Relaxed structures: MnGeO3

Hydrostatic pressure was applied to MnGeO3. The atoms and the lattice relaxed at each pressure.

MnGeO3 (R3c), spin-polarized, not the ground state, relaxed in r2SCAN (VASP):
{"group": "R3c", "cell": {"a": 5.142, "c": 12.981}, "sites": [["Ge", "6a", 0, 0, 0.3514], ["Mn", "6a", 0, 0, 0.1222], ["O", "18b", 0.0687, 0.3429, 0.9254]]}

MnGeO3 (R3c), spin-polarized, not the ground state, relaxed in PBEsol (GPAW):
{"group": "R3c", "cell": {"a": 5.154, "c": 13.04}, "sites": [["Ge", "6a", 0, 0, 0.1482], ["Mn", "6a", 0, 0, 0.377], ["O", "18b", 0.0116, 0.3981, 0.4083]]}

MnGeO3 (R3c), spin-polarized, not the ground state, relaxed in PBEsol+U (VASP):
{"group": "R3c", "cell": {"a": 5.173, "c": 13.103}, "sites": [["Ge", "6a", 0, 0, 0.1481], ["Mn", "6a", 0, 0, 0.374], ["O", "18b", 0.0122, 0.4002, 0.4093]]}

MnGeO3 (R3c), at 2.5 GPa, spin-polarized, not the ground state, relaxed in r2SCAN (VASP):
{"group": "R3c", "cell": {"a": 5.126, "c": 12.905}, "sites": [["Ge", "6a", 0, 0, 0.1486], ["Mn", "6a", 0, 0, 0.3786], ["O", "18b", 0.0094, 0.4022, 0.4076]]}

MnGeO3 (R3c), at 2.5 GPa, spin-polarized, not the ground state, relaxed in PBEsol (GPAW):
{"group": "R3c", "cell": {"a": 5.138, "c": 12.953}, "sites": [["Ge", "6a", 0, 0, 0.1482], ["Mn", "6a", 0, 0, 0.378], ["O", "18b", 0.0114, 0.3983, 0.4079]]}

MnGeO3 (R3c), at 2.5 GPa, spin-polarized, not the ground state, relaxed in PBEsol+U (VASP):
{"group": "R3c", "cell": {"a": 5.156, "c": 13.017}, "sites": [["Ge", "6a", 0, 0, 0.1482], ["Mn", "6a", 0, 0, 0.3749], ["O", "18b", 0.012, 0.4003, 0.409]]}

MnGeO3 (R3c), at 5 GPa, spin-polarized, not the ground state, relaxed in r2SCAN (VASP):
{"group": "R3c", "cell": {"a": 5.11, "c": 12.843}, "sites": [["Ge", "6a", 0, 0, 0.1487], ["Mn", "6a", 0, 0, 0.3788], ["O", "18b", 0.0093, 0.4022, 0.4075]]}

MnGeO3 (R3c), at 5 GPa, spin-polarized, not the ground state, relaxed in PBEsol (GPAW):
{"group": "R3c", "cell": {"a": 5.124, "c": 12.871}, "sites": [["Ge", "6a", 0, 0, 0.1483], ["Mn", "6a", 0, 0, 0.379], ["O", "18b", 0.0111, 0.3984, 0.4076]]}

MnGeO3 (R3c), at 5 GPa, spin-polarized, not the ground state, relaxed in PBEsol+U (VASP):
{"group": "R3c", "cell": {"a": 5.141, "c": 12.935}, "sites": [["Ge", "6a", 0, 0, 0.1482], ["Mn", "6a", 0, 0, 0.3759], ["O", "18b", 0.0118, 0.4004, 0.4086]]}

MnGeO3 (R3c), at 7.5 GPa, spin-polarized, not the ground state, relaxed in r2SCAN (VASP):
{"group": "R3c", "cell": {"a": 5.097, "c": 12.76}, "sites": [["Ge", "6a", 0, 0, 0.3513], ["Mn", "6a", 0, 0, 0.1197], ["O", "18b", 0.0689, 0.3423, 0.9263]]}

MnGeO3 (R3c), at 7.5 GPa, spin-polarized, not the ground state, relaxed in PBEsol (GPAW):
{"group": "R3c", "cell": {"a": 5.11, "c": 12.789}, "sites": [["Ge", "6a", 0, 0, 0.3517], ["Mn", "6a", 0, 0, 0.1198], ["O", "18b", 0.0653, 0.3441, 0.9261]]}

MnGeO3 (R3c), at 7.5 GPa, spin-polarized, not the ground state, relaxed in PBEsol+U (VASP):
{"group": "R3c", "cell": {"a": 5.127, "c": 12.858}, "sites": [["Ge", "6a", 0, 0, 0.3518], ["Mn", "6a", 0, 0, 0.1232], ["O", "18b", 0.067, 0.345, 0.925]]}

MnGeO3 (R3c), at 10 GPa, spin-polarized, not the ground state, relaxed in r2SCAN (VASP):
{"group": "R3c", "cell": {"a": 5.084, "c": 12.696}, "sites": [["Ge", "6a", 0, 0, 0.3512], ["Mn", "6a", 0, 0, 0.119], ["O", "18b", 0.0689, 0.3421, 0.9266]]}

MnGeO3 (R3c), at 10 GPa, spin-polarized, not the ground state, relaxed in PBEsol (GPAW):
{"group": "R3c", "cell": {"a": 5.098, "c": 12.714}, "sites": [["Ge", "6a", 0, 0, 0.1483], ["Mn", "6a", 0, 0, 0.3811], ["O", "18b", 0.0105, 0.3986, 0.4069]]}

MnGeO3 (R3c), at 10 GPa, spin-polarized, not the ground state, relaxed in PBEsol+U (VASP):
{"group": "R3c", "cell": {"a": 5.114, "c": 12.784}, "sites": [["Ge", "6a", 0, 0, 0.1482], ["Mn", "6a", 0, 0, 0.3776], ["O", "18b", 0.0115, 0.4004, 0.4081]]}
